Relaxed structures from a DFT study of Mn on Ga's site in Ga2O3 (R-3c)

They can include metastable forms and reference structures, such as a clean host or a free molecule. Learned potentials proposed many of the starting structures, and made any amorphous part.

A periodic cell (Ga31MnO48, charge +4), relaxed in r2SCAN:
80
Lattice="-4.9855 -8.6352 0 -9.971 0 0 -4.9855 -2.8784 -8.9624" pbc="T T T"
Ga -14.953 -8.635 -8.656
Ga -10.036 -8.577 -8.726
Ga -7.494 -4.405 -8.727
Ga -12.377 -4.293 -8.721
O -13.915 -10.09 -7.852
O -16.729 -8.804 -7.852
O -9.231 -7.083 -7.855
O -14.215 -7.008 -7.854
O -11.484 -5.738 -7.855
O -9.19 -4.455 -7.855
O -9.195 -10.225 -7.76
O -11.722 -8.803 -7.831
O -6.451 -5.753 -7.832
O -11.732 -2.712 -7.832
O -14.221 -4.197 -7.743
O -6.474 -2.848 -7.749
Ga -12.464 -7.164 -7.02
Ga -7.506 -7.213 -7.023
Ga -9.938 -2.896 -7.024
Mn -4.973 -2.876 -6.978
Ga -17.336 -10.073 -6.368
Ga -12.515 -9.984 -6.367
Ga -15.005 -5.847 -6.368
Ga -9.97 -5.76 -6.418
O -8.262 -8.56 -5.655
O -8.394 -2.884 -5.656
O -10.73 -10.27 -5.628
O -15.637 -10.216 -5.594
O -13.247 -8.446 -5.593
O -15.976 -7.252 -5.594
O -10.965 -7.203 -5.613
O -8.221 -5.901 -5.616
O -13.246 -5.841 -5.649
O -10.721 -4.173 -5.616
O -5.682 -4.162 -5.634
O -13.492 -2.843 -5.644
Ga -9.962 -8.624 -4.778
Ga -12.453 -4.33 -4.776
Ga -7.487 -4.323 -4.778
Ga -14.955 -8.636 -4.728
Ga -12.46 -7.199 -4.176
Ga -7.476 -7.192 -4.175
Ga -9.973 -2.882 -4.175
Ga -4.988 -2.878 -4.101
O -11.477 -8.652 -3.383
O -9.202 -7.337 -3.368
O -11.722 -5.634 -3.366
O -6.712 -5.615 -3.386
O -8.987 -4.303 -3.369
O -3.998 -4.326 -3.374
O -11.721 -3.01 -3.386
O -6.733 -3.01 -3.368
O -4.221 -1.303 -3.37
O -6.5 -8.639 -3.34
O -14.2 -7.323 -3.337
O -9.211 -1.31 -3.34
Ga -9.969 -5.758 -2.571
Ga -4.991 -5.756 -2.56
Ga -2.485 -1.452 -2.559
Ga -7.473 -1.436 -2.556
Ga -9.931 -8.649 -1.958
Ga -12.487 -4.347 -1.96
Ga -7.489 -4.281 -1.96
Ga -14.958 -8.637 -1.936
O -8.185 -8.777 -1.073
O -13.232 -8.731 -1.06
O -10.658 -7.083 -1.132
O -5.768 -7.097 -1.06
O -13.474 -5.794 -1.077
O -8.482 -5.693 -1.133
O -10.769 -4.502 -1.131
O -5.75 -4.445 -1.147
O -3.246 -2.765 -1.144
O -8.249 -2.702 -1.076
O -10.913 -1.446 -1.06
O -5.955 -1.434 -1.141
Ga -12.363 -7.176 -0.38
Ga -7.546 -7.119 -0.38
Ga -10.002 -2.974 -0.381
Ga -4.983 -2.881 -0.31

A periodic cell (Ga31MnO48, charge +2, atomic moments summing to 2 μB), relaxed in r2SCAN:
80
Lattice="-4.9855 -8.6352 0 -9.971 0 0 -4.9855 -2.8784 -8.9624" pbc="T T T"
Ga -14.952 -8.636 -8.666
Ga -10.006 -8.622 -8.691
Ga -12.434 -4.298 -8.679
Ga -7.465 -4.348 -8.681
O -13.939 -10.086 -7.854
O -16.717 -8.788 -7.855
O -14.207 -7.028 -7.854
O -9.122 -10.161 -7.787
O -11.724 -8.774 -7.843
O -9.226 -7.081 -7.849
O -6.472 -5.767 -7.841
O -11.485 -5.741 -7.847
O -9.193 -4.45 -7.847
O -14.213 -4.292 -7.787
O -6.582 -2.804 -7.796
O -11.71 -2.724 -7.843
Ga -12.461 -7.178 -7.022
Ga -7.494 -7.205 -7.026
Ga -9.954 -2.889 -7.024
Mn -4.98 -2.881 -6.933
Ga -17.395 -10.081 -6.412
Ga -12.481 -10.033 -6.419
Ga -14.984 -5.799 -6.411
Ga -9.968 -5.76 -6.427
O -15.679 -10.211 -5.603
O -10.721 -10.242 -5.616
O -13.229 -8.484 -5.603
O -8.242 -8.536 -5.631
O -15.952 -7.223 -5.604
O -10.955 -7.202 -5.607
O -13.236 -5.867 -5.628
O -8.225 -5.893 -5.611
O -10.725 -4.185 -5.61
O -5.713 -4.169 -5.621
O -13.472 -2.867 -5.624
O -8.43 -2.875 -5.63
Ga -14.953 -8.638 -4.756
Ga -9.956 -8.627 -4.779
Ga -12.457 -4.334 -4.778
Ga -7.491 -4.315 -4.778
Ga -12.461 -7.203 -4.187
Ga -7.471 -7.195 -4.186
Ga -9.975 -2.878 -4.185
Ga -4.985 -2.881 -4.115
O -11.472 -8.649 -3.38
O -6.497 -8.639 -3.356
O -14.196 -7.324 -3.354
O -9.201 -7.332 -3.365
O -11.716 -5.637 -3.363
O -6.717 -5.613 -3.384
O -8.99 -4.306 -3.364
O -4.002 -4.33 -3.363
O -11.718 -3.014 -3.381
O -6.73 -3.004 -3.361
O -9.21 -1.311 -3.352
O -4.217 -1.307 -3.363
Ga -9.967 -5.758 -2.556
Ga -4.996 -5.764 -2.542
Ga -2.478 -1.451 -2.539
Ga -7.476 -1.43 -2.538
Ga -14.96 -8.634 -1.942
Ga -9.94 -8.648 -1.95
Ga -12.479 -4.338 -1.949
Ga -7.485 -4.292 -1.949
O -8.198 -8.769 -1.089
O -13.222 -8.744 -1.099
O -10.685 -7.078 -1.133
O -5.759 -7.075 -1.11
O -13.458 -5.787 -1.087
O -8.468 -5.723 -1.129
O -10.748 -4.481 -1.13
O -5.747 -4.445 -1.135
O -3.242 -2.76 -1.127
O -8.249 -2.719 -1.085
O -10.931 -1.451 -1.106
O -5.96 -1.434 -1.128
Ga -12.398 -7.192 -0.341
Ga -7.504 -7.151 -0.337
Ga -9.999 -2.932 -0.34
Ga -4.982 -2.88 -0.3

A periodic cell (Ga31MnO48, atomic moments summing to 3.9 μB), relaxed in r2SCAN:
80
Lattice="-4.9855 -8.6352 0 -9.971 0 0 -4.9855 -2.8784 -8.9624" pbc="T T T"
Ga -14.965 -8.643 -8.67
Ga -9.982 -8.643 -8.673
Ga -12.45 -4.332 -8.674
Ga -7.475 -4.319 -8.668
O -6.495 -5.764 -7.85
O -14.162 -4.509 -7.869
O -6.757 -2.73 -7.856
O -13.987 -10.069 -7.84
O -9.032 -10.119 -7.838
O -16.716 -8.779 -7.845
O -11.707 -8.761 -7.839
O -14.197 -7.089 -7.847
O -9.216 -7.08 -7.843
O -11.472 -5.768 -7.845
O -9.213 -4.45 -7.842
O -11.712 -2.75 -7.841
Ga -12.46 -7.197 -7.014
Ga -7.479 -7.197 -7.02
Ga -9.968 -2.878 -7.017
Mn -4.988 -2.889 -6.983
Ga -14.94 -5.771 -6.457
Ga -17.443 -10.08 -6.417
Ga -12.456 -10.067 -6.424
Ga -9.969 -5.755 -6.429
O -5.731 -4.163 -5.663
O -15.706 -10.204 -5.6
O -13.219 -8.501 -5.597
O -8.238 -8.508 -5.607
O -15.932 -7.193 -5.61
O -10.951 -7.183 -5.594
O -13.219 -5.886 -5.599
O -8.226 -5.883 -5.611
O -10.725 -4.188 -5.601
O -13.419 -2.865 -5.56
O -8.456 -2.876 -5.605
O -10.755 -10.166 -5.536
Ga -14.953 -8.633 -4.777
Ga -9.971 -8.614 -4.762
Ga -12.457 -4.321 -4.767
Ga -7.476 -4.309 -4.788
Ga -12.465 -7.195 -4.181
Ga -7.473 -7.194 -4.194
Ga -9.968 -2.877 -4.185
Ga -4.974 -2.848 -4.181
O -6.494 -8.631 -3.366
O -14.199 -7.322 -3.358
O -9.206 -7.315 -3.364
O -11.71 -5.625 -3.353
O -6.708 -5.616 -3.391
O -8.987 -4.319 -3.369
O -4.012 -4.314 -3.365
O -6.713 -3.014 -3.374
O -9.211 -1.307 -3.363
O -11.484 -8.62 -3.338
O -11.698 -3.008 -3.35
O -4.218 -1.295 -3.346
Ga -9.967 -5.753 -2.537
Ga -4.983 -5.756 -2.537
Ga -7.473 -1.443 -2.541
Ga -2.483 -1.438 -2.532
Ga -7.472 -4.327 -1.958
Ga -14.954 -8.635 -1.943
Ga -9.968 -8.638 -1.943
Ga -12.462 -4.322 -1.941
O -13.218 -8.772 -1.12
O -8.234 -8.769 -1.123
O -10.72 -7.07 -1.119
O -5.749 -7.065 -1.129
O -13.443 -5.77 -1.109
O -8.454 -5.761 -1.131
O -10.724 -4.455 -1.119
O -5.738 -4.454 -1.129
O -8.225 -2.762 -1.145
O -3.247 -2.758 -1.119
O -10.948 -1.44 -1.12
O -5.961 -1.447 -1.121
Ga -12.453 -7.214 -0.305
Ga -7.486 -7.198 -0.295
Ga -9.956 -2.883 -0.307
Ga -4.98 -2.888 -0.297

A periodic cell (Ga31MnO48, charge -2), relaxed in r2SCAN:
80
Lattice="-4.9855 -8.6352 0 -9.971 0 0 -4.9855 -2.8784 -8.9624" pbc="T T T"
Ga -9.954 -8.653 -8.654
Ga -14.954 -8.636 -8.684
Ga -12.486 -4.321 -8.654
Ga -7.47 -4.296 -8.652
O -13.995 -10.066 -7.855
O -8.941 -10.049 -7.885
O -16.673 -8.75 -7.856
O -11.699 -8.75 -7.854
O -14.199 -7.088 -7.854
O -9.21 -7.058 -7.851
O -11.48 -5.767 -7.854
O -6.511 -5.763 -7.863
O -14.198 -4.498 -7.872
O -9.222 -4.444 -7.851
O -11.697 -2.758 -7.86
O -6.767 -2.727 -7.86
Ga -12.472 -7.2 -7.025
Ga -7.467 -7.202 -7.025
Ga -9.97 -2.867 -7.025
Mn -4.981 -2.884 -6.954
Ga -17.487 -10.09 -6.457
Ga -12.428 -10.098 -6.452
Ga -14.953 -5.718 -6.455
Ga -9.971 -5.756 -6.444
O -15.722 -10.206 -5.614
O -10.741 -10.156 -5.577
O -13.213 -8.519 -5.614
O -8.232 -8.5 -5.611
O -15.929 -7.187 -5.611
O -10.953 -7.182 -5.605
O -13.214 -5.896 -5.611
O -8.241 -5.897 -5.61
O -10.719 -4.191 -5.612
O -5.772 -4.232 -5.575
O -13.413 -2.885 -5.589
O -8.464 -2.876 -5.607
Ga -14.955 -8.636 -4.8
Ga -9.971 -8.625 -4.785
Ga -12.459 -4.319 -4.79
Ga -7.487 -4.324 -4.787
Ga -4.99 -2.876 -4.264
Ga -12.468 -7.196 -4.198
Ga -7.473 -7.199 -4.199
Ga -9.97 -2.872 -4.2
O -11.492 -8.625 -3.355
O -6.497 -8.637 -3.373
O -14.201 -7.322 -3.371
O -9.216 -7.319 -3.372
O -11.706 -5.622 -3.372
O -6.728 -5.636 -3.353
O -8.994 -4.321 -3.374
O -4.01 -4.309 -3.377
O -11.697 -3.001 -3.358
O -6.714 -3.008 -3.373
O -9.214 -1.307 -3.37
O -4.234 -1.314 -3.374
Ga -9.972 -5.755 -2.541
Ga -4.978 -5.748 -2.54
Ga -7.474 -1.449 -2.54
Ga -2.503 -1.437 -2.54
Ga -9.983 -8.639 -1.958
Ga -12.461 -4.306 -1.961
Ga -7.471 -4.328 -1.958
Ga -14.956 -8.636 -1.946
O -8.249 -8.766 -1.15
O -13.216 -8.775 -1.137
O -10.74 -7.066 -1.134
O -5.736 -7.063 -1.135
O -8.454 -5.769 -1.131
O -13.433 -5.743 -1.15
O -5.737 -4.452 -1.128
O -10.717 -4.439 -1.137
O -8.229 -2.766 -1.15
O -3.251 -2.749 -1.127
O -10.958 -1.438 -1.132
O -5.969 -1.443 -1.125
Ga -12.48 -7.193 -0.294
Ga -7.473 -7.216 -0.29
Ga -9.958 -2.868 -0.294
Ga -4.986 -2.88 -0.307

A periodic cell (Ga31MnO48, charge -2, atomic moments summing to 3.9 μB), relaxed in r2SCAN:
80
Lattice="-4.9855 -8.6352 0 -9.971 0 0 -4.9855 -2.8784 -8.9624" pbc="T T T"
Ga -14.954 -8.636 -8.666
Ga -9.966 -8.618 -8.67
Ga -12.447 -4.331 -8.67
Ga -7.492 -4.324 -8.671
O -8.903 -9.961 -7.882
O -14.139 -4.577 -7.88
O -6.86 -2.733 -7.88
O -14.004 -10.062 -7.836
O -11.7 -8.76 -7.841
O -16.662 -8.745 -7.833
O -14.197 -7.1 -7.832
O -9.203 -7.05 -7.843
O -11.473 -5.777 -7.846
O -6.502 -5.757 -7.845
O -9.23 -4.445 -7.843
O -11.705 -2.753 -7.843
Mn -4.983 -2.878 -7.141
Ga -12.466 -7.205 -7.012
Ga -7.466 -7.198 -7.013
Ga -9.973 -2.871 -7.013
Ga -17.467 -10.08 -6.429
Ga -12.447 -10.093 -6.429
Ga -9.969 -5.759 -6.429
Ga -14.948 -5.737 -6.429
O -15.716 -10.205 -5.597
O -13.217 -8.517 -5.597
O -8.231 -8.5 -5.593
O -15.928 -7.192 -5.595
O -10.948 -7.191 -5.595
O -13.21 -5.896 -5.594
O -8.236 -5.892 -5.6
O -10.722 -4.195 -5.6
O -8.465 -2.882 -5.591
O -10.764 -10.164 -5.542
O -5.758 -4.245 -5.542
O -13.387 -2.868 -5.544
Ga -14.954 -8.637 -4.783
Ga -9.974 -8.634 -4.771
Ga -12.457 -4.316 -4.773
Ga -7.477 -4.327 -4.771
Ga -4.985 -2.879 -4.264
Ga -12.465 -7.194 -4.185
Ga -7.476 -7.201 -4.186
Ga -9.966 -2.878 -4.186
O -6.494 -8.639 -3.362
O -14.199 -7.324 -3.359
O -9.216 -7.32 -3.363
O -11.701 -5.625 -3.363
O -8.991 -4.326 -3.366
O -4.003 -4.308 -3.361
O -6.71 -3.015 -3.357
O -9.212 -1.308 -3.359
O -4.239 -1.314 -3.358
O -11.496 -8.621 -3.336
O -6.728 -5.647 -3.335
O -11.685 -3.003 -3.337
Ga -9.969 -5.758 -2.533
Ga -4.974 -5.75 -2.541
Ga -7.473 -1.452 -2.54
Ga -2.501 -1.436 -2.541
Ga -9.982 -8.638 -1.954
Ga -12.457 -4.306 -1.955
Ga -7.468 -4.332 -1.954
Ga -14.954 -8.637 -1.94
O -8.224 -2.771 -1.15
O -13.217 -8.77 -1.114
O -8.251 -8.767 -1.15
O -10.731 -7.067 -1.122
O -5.738 -7.07 -1.114
O -8.455 -5.764 -1.119
O -13.431 -5.74 -1.148
O -10.719 -4.447 -1.123
O -5.734 -4.449 -1.119
O -3.25 -2.749 -1.119
O -10.948 -1.439 -1.111
O -5.965 -1.444 -1.116
Ga -12.466 -7.18 -0.294
Ga -7.488 -7.21 -0.293
Ga -9.951 -2.886 -0.292
Ga -4.983 -2.88 -0.298

A periodic cell (Ga31MnO48, charge -1, atomic moments summing to 4.8 μB), relaxed in r2SCAN:
80
Lattice="-4.9855 -8.6352 0 -9.971 0 0 -4.9855 -2.8784 -8.9624" pbc="T T T"
Ga -14.954 -8.636 -8.664
Ga -9.965 -8.618 -8.67
Ga -12.448 -4.332 -8.669
Ga -7.493 -4.322 -8.67
O -8.901 -9.96 -7.883
O -14.141 -4.579 -7.883
O -6.861 -2.731 -7.882
O -14.004 -10.061 -7.834
O -11.7 -8.76 -7.843
O -16.662 -8.744 -7.834
O -14.195 -7.101 -7.832
O -9.202 -7.05 -7.843
O -11.471 -5.776 -7.844
O -6.501 -5.756 -7.844
O -9.231 -4.445 -7.843
O -11.704 -2.754 -7.845
Mn -4.984 -2.878 -7.138
Ga -12.466 -7.204 -7.012
Ga -7.466 -7.198 -7.013
Ga -9.972 -2.871 -7.013
Ga -17.468 -10.081 -6.43
Ga -12.447 -10.093 -6.43
Ga -9.968 -5.759 -6.43
Ga -14.949 -5.736 -6.43
O -15.716 -10.205 -5.596
O -13.216 -8.516 -5.596
O -8.231 -8.5 -5.592
O -15.93 -7.193 -5.595
O -10.949 -7.191 -5.597
O -13.21 -5.896 -5.593
O -8.237 -5.893 -5.598
O -10.722 -4.195 -5.598
O -8.467 -2.884 -5.591
O -10.765 -10.163 -5.539
O -5.758 -4.246 -5.54
O -13.385 -2.867 -5.542
Ga -14.954 -8.637 -4.783
Ga -9.975 -8.633 -4.771
Ga -12.457 -4.316 -4.772
Ga -7.476 -4.327 -4.771
Ga -4.984 -2.879 -4.262
Ga -12.465 -7.195 -4.186
Ga -7.476 -7.201 -4.186
Ga -9.966 -2.878 -4.186
O -6.494 -8.637 -3.361
O -14.199 -7.325 -3.36
O -9.217 -7.32 -3.364
O -11.7 -5.625 -3.364
O -8.99 -4.326 -3.366
O -4.001 -4.308 -3.358
O -6.711 -3.015 -3.357
O -9.212 -1.308 -3.36
O -4.237 -1.313 -3.357
O -11.495 -8.619 -3.334
O -6.728 -5.648 -3.334
O -11.684 -3.003 -3.335
Ga -9.969 -5.758 -2.531
Ga -4.975 -5.75 -2.54
Ga -7.474 -1.453 -2.539
Ga -2.5 -1.436 -2.54
Ga -9.982 -8.639 -1.954
Ga -12.457 -4.305 -1.955
Ga -7.467 -4.332 -1.955
Ga -14.954 -8.637 -1.94
O -8.252 -8.766 -1.151
O -13.431 -5.74 -1.151
O -8.224 -2.772 -1.152
O -13.218 -8.77 -1.116
O -10.731 -7.067 -1.123
O -5.738 -7.07 -1.115
O -8.457 -5.765 -1.121
O -10.72 -4.447 -1.124
O -5.734 -4.449 -1.119
O -3.25 -2.748 -1.118
O -10.95 -1.44 -1.115
O -5.965 -1.445 -1.117
Ga -12.466 -7.179 -0.294
Ga -7.489 -7.21 -0.293
Ga -9.951 -2.886 -0.293
Ga -4.983 -2.88 -0.296

A periodic cell (Ga31MnO48, charge +1, atomic moments summing to 2.9 μB), relaxed in r2SCAN:
80
Lattice="-4.9855 -8.6352 0 -9.971 0 0 -4.9855 -2.8784 -8.9624" pbc="T T T"
Ga -14.954 -8.637 -8.674
Ga -9.981 -8.644 -8.671
Ga -12.461 -4.302 -8.672
Ga -7.462 -4.326 -8.671
O -13.952 -10.085 -7.855
O -16.709 -8.776 -7.855
O -14.2 -7.043 -7.856
O -9.055 -10.142 -7.805
O -11.714 -8.771 -7.845
O -9.221 -7.078 -7.844
O -6.482 -5.762 -7.844
O -11.487 -5.744 -7.846
O -14.22 -4.355 -7.803
O -9.197 -4.448 -7.844
O -6.63 -2.773 -7.806
O -11.707 -2.736 -7.843
Ga -12.459 -7.188 -7.021
Ga -7.484 -7.198 -7.021
Ga -9.962 -2.886 -7.02
Mn -4.983 -2.881 -6.906
Ga -17.426 -10.073 -6.431
Ga -12.475 -10.058 -6.432
Ga -14.961 -5.779 -6.431
Ga -9.969 -5.758 -6.43
O -15.701 -10.208 -5.609
O -10.715 -10.228 -5.62
O -13.222 -8.5 -5.608
O -8.234 -8.52 -5.614
O -15.94 -7.204 -5.606
O -10.95 -7.201 -5.607
O -13.225 -5.883 -5.614
O -8.227 -5.888 -5.607
O -10.728 -4.189 -5.608
O -5.726 -4.17 -5.62
O -13.469 -2.879 -5.62
O -8.446 -2.875 -5.614
Ga -14.954 -8.637 -4.771
Ga -9.955 -8.623 -4.775
Ga -12.456 -4.339 -4.774
Ga -7.495 -4.313 -4.773
Ga -12.461 -7.204 -4.188
Ga -7.47 -7.195 -4.187
Ga -9.974 -2.875 -4.188
Ga -4.986 -2.879 -4.121
O -11.469 -8.648 -3.383
O -6.496 -8.637 -3.36
O -14.196 -7.325 -3.36
O -9.202 -7.326 -3.361
O -11.712 -5.636 -3.359
O -6.717 -5.612 -3.382
O -8.993 -4.309 -3.36
O -4.005 -4.33 -3.366
O -11.719 -3.013 -3.382
O -6.729 -3 -3.364
O -9.214 -1.309 -3.36
O -4.216 -1.308 -3.365
Ga -9.969 -5.758 -2.545
Ga -4.993 -5.766 -2.535
Ga -7.479 -1.427 -2.534
Ga -2.478 -1.447 -2.534
Ga -14.954 -8.637 -1.944
Ga -9.953 -8.641 -1.946
Ga -12.471 -4.332 -1.945
Ga -7.482 -4.304 -1.945
O -13.214 -8.759 -1.123
O -8.211 -8.768 -1.1
O -10.708 -7.075 -1.128
O -5.748 -7.07 -1.122
O -13.452 -5.777 -1.099
O -8.462 -5.741 -1.126
O -10.736 -4.464 -1.128
O -5.744 -4.448 -1.129
O -3.246 -2.759 -1.128
O -8.243 -2.732 -1.1
O -10.944 -1.447 -1.121
O -5.96 -1.438 -1.128
Ga -12.436 -7.205 -0.321
Ga -7.483 -7.172 -0.321
Ga -9.989 -2.9 -0.321
Ga -4.983 -2.881 -0.299

A periodic cell (Ga31MnO48, charge +3, atomic moments summing to 1.1 μB), relaxed in r2SCAN:
80
Lattice="-4.9855 -8.6352 0 -9.971 0 0 -4.9855 -2.8784 -8.9624" pbc="T T T"
Ga -14.948 -8.635 -8.66
Ga -10.018 -8.613 -8.708
Ga -7.478 -4.365 -8.688
Ga -12.4 -4.296 -8.71
O -13.927 -10.088 -7.853
O -16.721 -8.794 -7.856
O -9.231 -7.083 -7.854
O -14.211 -7.013 -7.855
O -11.488 -5.736 -7.851
O -9.151 -10.172 -7.753
O -11.727 -8.78 -7.841
O -6.459 -5.764 -7.841
O -9.196 -4.452 -7.85
O -14.22 -4.234 -7.785
O -6.537 -2.823 -7.787
O -11.721 -2.719 -7.846
Ga -12.463 -7.171 -7.026
Ga -7.502 -7.208 -7.025
Ga -9.949 -2.889 -7.024
Mn -4.968 -2.897 -6.949
Ga -17.383 -10.075 -6.401
Ga -12.49 -10.01 -6.401
Ga -15 -5.831 -6.382
Ga -9.974 -5.759 -6.423
O -10.731 -10.255 -5.613
O -15.672 -10.215 -5.602
O -13.24 -8.469 -5.601
O -8.254 -8.542 -5.64
O -15.969 -7.243 -5.599
O -10.963 -7.203 -5.611
O -13.245 -5.856 -5.638
O -8.228 -5.896 -5.617
O -10.729 -4.178 -5.612
O -5.707 -4.176 -5.625
O -13.482 -2.861 -5.639
O -8.42 -2.875 -5.641
Ga -9.963 -8.63 -4.782
Ga -12.462 -4.335 -4.773
Ga -7.493 -4.32 -4.784
Ga -14.957 -8.642 -4.746
Ga -12.464 -7.2 -4.187
Ga -7.478 -7.196 -4.182
Ga -9.979 -2.879 -4.182
Ga -4.994 -2.882 -4.115
O -11.479 -8.648 -3.377
O -14.2 -7.325 -3.353
O -9.206 -7.336 -3.367
O -11.722 -5.637 -3.365
O -6.721 -5.614 -3.389
O -8.993 -4.303 -3.369
O -4.005 -4.328 -3.365
O -11.722 -3.013 -3.379
O -6.736 -3.01 -3.364
O -4.223 -1.308 -3.366
O -6.503 -8.643 -3.349
O -9.216 -1.31 -3.345
Ga -9.97 -5.758 -2.566
Ga -5.001 -5.765 -2.551
Ga -7.477 -1.437 -2.553
Ga -2.487 -1.452 -2.545
Ga -9.935 -8.65 -1.954
Ga -12.488 -4.343 -1.954
Ga -7.488 -4.288 -1.955
Ga -14.964 -8.626 -1.943
O -8.192 -8.772 -1.08
O -13.229 -8.728 -1.082
O -10.668 -7.081 -1.134
O -5.765 -7.072 -1.106
O -13.465 -5.79 -1.084
O -8.477 -5.708 -1.131
O -10.759 -4.492 -1.133
O -5.749 -4.442 -1.14
O -3.239 -2.76 -1.13
O -8.251 -2.707 -1.084
O -10.921 -1.442 -1.081
O -5.959 -1.436 -1.137
Ga -12.374 -7.177 -0.365
Ga -7.515 -7.133 -0.356
Ga -10.002 -2.954 -0.364
Ga -4.98 -2.881 -0.305

A periodic cell (Ga75MnO114, charge +2, atomic moments summing to 2 μB), relaxed in r2SCAN:
190
Lattice="7.4783 10.0743 4.4812 12.4638 -1.4392 -4.4812 -4.9855 11.5135 -4.4812" pbc="T T T"
O 8.219 8.639 -7.795
O 5.856 10.162 -7.802
O 8.352 11.441 -7.794
Mn 7.479 10.077 -6.917
Ga 7.462 7.168 -6.426
Ga 4.968 11.54 -6.43
Ga 10.006 11.517 -6.426
O 9.21 4.464 -5.612
O 6.493 5.751 -5.6
O 11.475 5.765 -5.604
O 4.239 7.073 -5.608
O 9.199 7.088 -5.621
O 1.745 8.771 -5.605
O 6.744 8.79 -5.625
O 11.698 8.773 -5.608
O 4.026 10.08 -5.62
O 8.961 10.086 -5.623
O 1.752 11.384 -5.61
O 6.73 11.351 -5.621
O 11.717 11.386 -5.601
O 4.227 13.09 -5.601
O 9.206 13.062 -5.622
O 6.499 14.383 -5.607
O 11.474 14.381 -5.612
O 9.215 15.695 -5.605
Ga 7.477 4.311 -4.775
Ga 12.458 4.32 -4.781
Ga 0.003 8.643 -4.781
Ga 4.97 8.642 -4.768
Ga 9.974 8.623 -4.768
Ga 2.489 12.96 -4.774
Ga 7.49 12.964 -4.768
Ga 12.472 12.956 -4.774
Ga 9.976 17.269 -4.781
Ga 12.44 1.441 -4.202
Ga 9.971 5.749 -4.185
Ga 4.983 5.758 -4.185
Ga -2.481 10.098 -4.196
Ga 2.486 10.081 -4.186
Ga 12.465 10.075 -4.185
Ga 4.986 14.395 -4.185
Ga 9.979 14.399 -4.186
Ga 12.479 18.697 -4.195
Ga 7.478 10.076 -4.111
O 8.491 -0.018 -3.376
O 10.714 1.297 -3.361
O 8.234 3.005 -3.365
O 13.211 2.991 -3.364
O 5.967 4.321 -3.36
O 10.951 4.313 -3.364
O 3.249 5.633 -3.36
O 8.236 5.626 -3.365
O 13.216 5.619 -3.361
O 0.75 7.336 -3.362
O 5.75 7.339 -3.379
O 10.723 7.325 -3.365
O 3.473 8.642 -3.364
O 8.459 8.63 -3.367
O 13.441 8.634 -3.36
O -1.523 8.655 -3.363
O 5.735 9.949 -3.366
O 10.713 9.949 -3.379
O 0.751 9.951 -3.365
O 3.246 11.645 -3.365
O 8.241 11.649 -3.367
O 13.218 11.645 -3.36
O -1.744 11.668 -3.363
O 5.972 12.94 -3.379
O 0.977 12.958 -3.364
O 10.953 12.958 -3.366
O -1.77 14.246 -3.376
O 3.251 14.263 -3.361
O 8.239 14.262 -3.365
O 13.225 14.266 -3.364
O 5.746 15.961 -3.36
O 10.733 15.966 -3.366
O 15.713 16.002 -3.376
O 8.469 17.273 -3.36
O 13.467 17.269 -3.362
O 10.748 18.583 -3.364
Ga 4.99 2.881 -2.541
Ga 9.966 2.887 -2.533
Ga 14.946 2.88 -2.545
Ga -2.487 7.207 -2.544
Ga 2.488 7.201 -2.535
Ga 7.48 7.188 -2.53
Ga 12.464 7.192 -2.535
Ga 0.01 11.517 -2.533
Ga 4.975 11.518 -2.529
Ga 9.98 11.523 -2.53
Ga 14.953 11.518 -2.541
Ga 2.493 15.828 -2.54
Ga 7.484 15.835 -2.535
Ga 12.46 15.824 -2.534
Ga 9.976 20.142 -2.544
Ga 5.002 -0.005 -1.958
Ga 17.447 12.97 -1.959
Ga -0.013 17.262 -1.958
Ga 2.488 4.32 -1.946
Ga 7.48 4.318 -1.945
Ga 12.46 4.318 -1.947
Ga 0.001 8.642 -1.946
Ga 4.983 8.633 -1.939
Ga 9.975 8.637 -1.939
Ga 14.96 8.631 -1.945
Ga 2.49 12.955 -1.945
Ga 7.478 12.958 -1.939
Ga 12.465 12.956 -1.945
Ga 4.988 17.276 -1.945
Ga 9.975 17.27 -1.946
O 4.253 1.568 -1.131
O 1.501 2.863 -1.098
O 6.499 2.883 -1.122
O -0.761 4.186 -1.125
O 4.222 4.182 -1.116
O 9.217 4.191 -1.12
O 1.731 5.885 -1.12
O 6.721 5.888 -1.123
O 11.709 5.888 -1.119
O 16.703 5.887 -1.122
O 4.003 7.196 -1.122
O 8.991 7.198 -1.12
O 13.982 7.194 -1.12
O 1.735 8.507 -1.119
O 6.724 8.508 -1.123
O 11.709 8.506 -1.121
O 16.714 8.505 -1.099
O 4.23 10.205 -1.119
O 9.214 10.206 -1.124
O 14.212 10.202 -1.118
O 1.513 11.513 -1.121
O 6.498 11.514 -1.124
O 11.484 11.513 -1.123
O 16.463 11.534 -1.13
O 4.231 12.827 -1.123
O 9.215 12.825 -1.12
O 14.199 12.823 -1.121
O 1.74 14.523 -1.122
O 6.723 14.526 -1.123
O 11.705 14.524 -1.121
O 4.003 15.844 -1.117
O 8.991 15.835 -1.12
O 1.723 17.126 -1.13
O 6.722 17.149 -1.12
O 4.22 18.861 -1.096
O 6.494 20.158 -1.124
Ga 2.535 1.446 -0.334
Ga 4.982 5.754 -0.304
Ga 9.973 5.758 -0.293
Ga 2.493 10.075 -0.293
Ga 7.479 10.077 -0.296
Ga 12.472 10.074 -0.304
Ga 17.432 10.106 -0.33
Ga 4.984 14.4 -0.303
Ga 9.971 14.394 -0.292
Ga 2.474 18.676 -0.332
Ga 4.985 2.884 0.293
Ga 2.487 7.196 0.293
Ga 7.479 7.195 0.292
Ga 12.469 7.193 0.295
Ga 4.983 11.515 0.292
Ga 9.972 11.518 0.291
Ga 14.955 11.511 0.292
Ga 2.496 15.833 0.293
Ga 7.48 15.839 0.295
O 5.736 4.447 1.117
O 3.47 5.755 1.118
O 8.46 5.762 1.128
O 5.743 7.067 1.119
O 10.729 7.067 1.126
O 3.248 8.765 1.125
O 8.238 8.767 1.125
O 13.224 8.764 1.117
O 5.967 10.074 1.125
O 10.951 10.079 1.121
O 3.252 11.383 1.127
O 8.234 11.386 1.124
O 13.225 11.381 1.116
O 5.739 13.085 1.116
O 10.724 13.083 1.127
O 3.474 14.401 1.118
O 8.459 14.395 1.125
O 5.741 15.709 1.117
Ga 4.985 8.632 1.935
Ga 9.977 8.638 1.934
Ga 7.473 12.957 1.931
Ga 7.478 10.078 2.529
O 6.517 8.634 3.372
O 9.208 9.965 3.378
O 6.712 11.636 3.368
